Relaxed structures: TaNb2VO10

In TaNb2VO10, every V atom was replaced by As or Bi. Each began in the structure of TaNb2VO10, and the atoms and the lattice relaxed within its symmetry.

TaNb2VO10 (Amm2), relaxed in r2SCAN:
{"group": "Amm2", "cell": {"a": 7.011, "b": 7.032, "c": 9.232}, "sites": [["Nb", "2a", 0, 0, 0.2091], ["Nb", "2a", 0, 0, 0.7969], ["O", "2a", 0, 0, 0.0061], ["O", "2b", 0.5, 0, 0.4865], ["O", "4c", 0.2146, 0, 0.6831], ["O", "4c", 0.2905, 0, 0.2027], ["O", "4d", 0, 0.2186, 0.3176], ["O", "4e", 0.5, 0.2229, 0.8008], ["Ta", "2b", 0.5, 0, 0.6957], ["V", "2b", 0.5, 0, 0.2974]]}

TaNb2VO10 (Amm2), relaxed in PBE:
{"group": "Amm2", "cell": {"a": 7.077, "b": 7.103, "c": 9.309}, "sites": [["Nb", "2a", 0, 0, 0.2083], ["Nb", "2a", 0, 0, 0.7971], ["O", "2a", 0, 0, 0.0057], ["O", "2b", 0.5, 0, 0.4868], ["O", "4c", 0.2146, 0, 0.685], ["O", "4c", 0.2901, 0, 0.2045], ["O", "4d", 0, 0.2187, 0.3149], ["O", "4e", 0.5, 0.2226, 0.7997], ["Ta", "2b", 0.5, 0, 0.6958], ["V", "2b", 0.5, 0, 0.2979]]}

TaNb2AsO10 (Amm2), relaxed in PBE:
{"group": "Amm2", "cell": {"a": 7.038, "b": 7.027, "c": 9.244}, "sites": [["As", "2b", 0.5, 0, 0.2928], ["Nb", "2a", 0, 0, 0.2135], ["Nb", "2a", 0, 0, 0.8007], ["O", "2a", 0, 0, 0.0102], ["O", "2b", 0.5, 0, 0.482], ["O", "4c", 0.2147, 0, 0.6858], ["O", "4c", 0.2893, 0, 0.1996], ["O", "4d", 0, 0.2185, 0.3243], ["O", "4e", 0.5, 0.2268, 0.7959], ["Ta", "2b", 0.5, 0, 0.6896]]}

TaNb2BiO10 (Amm2), held on the lattice of TaNb2VO10, relaxed in r2SCAN:
{"group": "Amm2", "cell": {"a": 7.01, "b": 7.031, "c": 9.233}, "sites": [["Bi", "2b", 0.5, 0, 0.2935], ["Nb", "2a", 0, 0, 0.2043], ["Nb", "2a", 0, 0, 0.7979], ["O", "2a", 0, 0, 0.9989], ["O", "2b", 0.5, 0, 0.5082], ["O", "4c", 0.2182, 0, 0.6882], ["O", "4c", 0.2774, 0, 0.1623], ["O", "4d", 0, 0.2154, 0.3165], ["O", "4e", 0.5, 0.2104, 0.8274], ["Ta", "2b", 0.5, 0, 0.7084]]}

TaNb2BiO10 (Amm2), held on the lattice of TaNb2VO10, relaxed in PBE:
{"group": "Amm2", "cell": {"a": 7.077, "b": 7.103, "c": 9.309}, "sites": [["Bi", "2b", 0.5, 0, 0.2918], ["Nb", "2a", 0, 0, 0.2051], ["Nb", "2a", 0, 0, 0.799], ["O", "2a", 0, 0, 0.9997], ["O", "2b", 0.5, 0, 0.5085], ["O", "4c", 0.2179, 0, 0.6908], ["O", "4c", 0.2759, 0, 0.1606], ["O", "4d", 0, 0.2153, 0.3157], ["O", "4e", 0.5, 0.2097, 0.8269], ["Ta", "2b", 0.5, 0, 0.708]]}
